Relaxed structures: Au3In2Sn

In Au3In2Sn, every Sn atom was replaced by Ag or Bi. Each began in the structure of Au3In2Sn, and the atoms and the lattice relaxed within its symmetry.

Au3In2Sn (C2/m), unstable to distortion according to a learned potential, relaxed in WC (SIESTA) (doubtful: it relaxed to a cell whose proportions differ from the given one's by over 8%):
{"group": "C2/m", "cell": {"a": 8.753, "b": 5.28, "c": 5.81, "beta": 110.47}, "sites": [["Au", "2c", 0, 0, 0.5], ["Au", "4i", 0.1595, 0.5, 0.9586], ["In", "4i", 0.1587, 0.5, 0.4537], ["Sn", "2a", 0, 0, 0]]}

Au3In2Ag (C2/m), unstable to distortion according to a learned potential, relaxed in PBEsol (VASP):
{"group": "C2/m", "cell": {"a": 9.479, "b": 5.104, "c": 5.644, "beta": 123.42}, "sites": [["Ag", "2a", 0, 0, 0], ["Au", "2c", 0, 0, 0.5], ["Au", "4i", 0.1902, 0.5, 0.9808], ["In", "4i", 0.1475, 0.5, 0.4382]]}

Au3In2Ag (C2/m), unstable to distortion according to a learned potential, relaxed in WC (SIESTA):
{"group": "C2/m", "cell": {"a": 9.59, "b": 4.978, "c": 5.733, "beta": 123.83}, "sites": [["Ag", "2a", 0, 0, 0], ["Au", "2c", 0, 0, 0.5], ["Au", "4i", 0.1764, 0.5, 0.9975], ["In", "4i", 0.1555, 0.5, 0.4758]]}

Au3In2Bi (C2/m), unstable to distortion according to a learned potential, relaxed in PBEsol (VASP):
{"group": "C2/m", "cell": {"a": 8.726, "b": 5.284, "c": 5.869, "beta": 105.59}, "sites": [["Au", "2c", 0, 0, 0.5], ["Au", "4i", 0.1546, 0.5, 0.9465], ["Bi", "2a", 0, 0, 0], ["In", "4i", 0.159, 0.5, 0.4399]]}

Au3In2Bi (C2/m), unstable to distortion according to a learned potential, relaxed in WC (SIESTA):
{"group": "C2/m", "cell": {"a": 8.831, "b": 5.28, "c": 5.892, "beta": 106.67}, "sites": [["Au", "2c", 0, 0, 0.5], ["Au", "4i", 0.1547, 0.5, 0.9411], ["Bi", "2a", 0, 0, 0], ["In", "4i", 0.1588, 0.5, 0.4369]]}
